Crystal record: NaTiFeBiO6 (R3)

NaTiFeBiO6 was derived from NaFe2BiO6 (R3) by replacing 50% of the Fe by Ti in an ordered pattern.

How was it computed?
Our DFT code relaxed the cell in r2SCAN, with our DFT code's soft PAW datasets, plane waves to 500 eV, Gaussian smearing of 0.1 eV. A copy was also relaxed with the hybrid HSE06 (our DFT code).

Computing times, on virtual CPUs of a shared AMD EPYC server
Method | k-points | One run
r2SCAN (our DFT code) | 8×8×8 | 3.7 min on 1 CPU
revTPSS (VASP) | 8×8×8 | not given
OFR2 (VASP) | 8×8×8 | not given
HSE06 (our DFT code) | 8×8×8 | 3.6 min on 16 CPUs
HSE12s (VASP) | 4×4×4 | not given
One run is the wall time to compute the 10-atom cell from scratch, at fixed geometry with those k-points, plus any analysis of its bands, orbitals and charges, which differs between methods.

A machine-learned potential finds that this structure, once disturbed, distorts and gains at least 13 meV per atom. r2SCAN tends to overstate a metal's moments. HSE06 tends to make a metal's bands too wide and its moments too large, so a GGA is often nearer to measurement. The density of states is a broadened average over interpolated bands, and can be 20% or more from the value at the Fermi level itself. Bulk NaTiFeBiO6 was computed with parallel spins. At its relaxed geometry under PBEsol, the lower of two antiparallel starts ends about 45 meV per magnetic atom higher, and no other order was tried. That test may not hold for r2SCAN, which finds much larger moments. A review of the runs doubts the spin moment per atom from HSE12s (VASP), as the run may have ended in a false, metastable or unconverged electronic or spin state.

Where are the atoms?
data_NaTiFeBiO6
_symmetry_space_group_name_H-M 'R3'
_symmetry_Int_Tables_number 146
_cell_length_a 5.414
_cell_length_b 5.414
_cell_length_c 13.479
_cell_angle_alpha 90
_cell_angle_beta 90
_cell_angle_gamma 120
loop_
_atom_site_label
_atom_site_fract_x
_atom_site_fract_y
_atom_site_fract_z
O1 0.3364 0.1121 0.2005
O2 0.0104 0.5604 0.0416
Na1 0 0 0.0143
Ti1 0 0 0.2699
Fe1 0 0 0.777
Bi1 0 0 0.5007

What does the calculation predict?
Method | Formation energy (eV/atom) | Spin moment per atom (μB) | Volume per atom (Å³) | Density of states within 0.4 eV of E_F (states/eV per atom)
r2SCAN | −2.004 | 0.40 | 11.40 | 0.21
HSE06 | −1.817 | 0.40 | 11.55 | 0.17

It has no band gap in r2SCAN. It has none in HSE06 either. OFR2 in the program VASP disagrees on the density of states within 0.4 eV of E_F, giving 0.50 states/eV per atom. AM05 in the program VASP disagrees on the density of states within 0.4 eV of E_F, giving 0.39 states/eV per atom. PBEsol+DMFT in the program w2dynamics has no result, as its self-consistent loop didn't settle.

What is known of its stability?
At 0 K, r2SCAN finds it unstable, with imaginary vibration at the zone centre (down to 235i cm⁻¹), though PBEsol in our DFT code finds no imaginary vibration at the zone centre.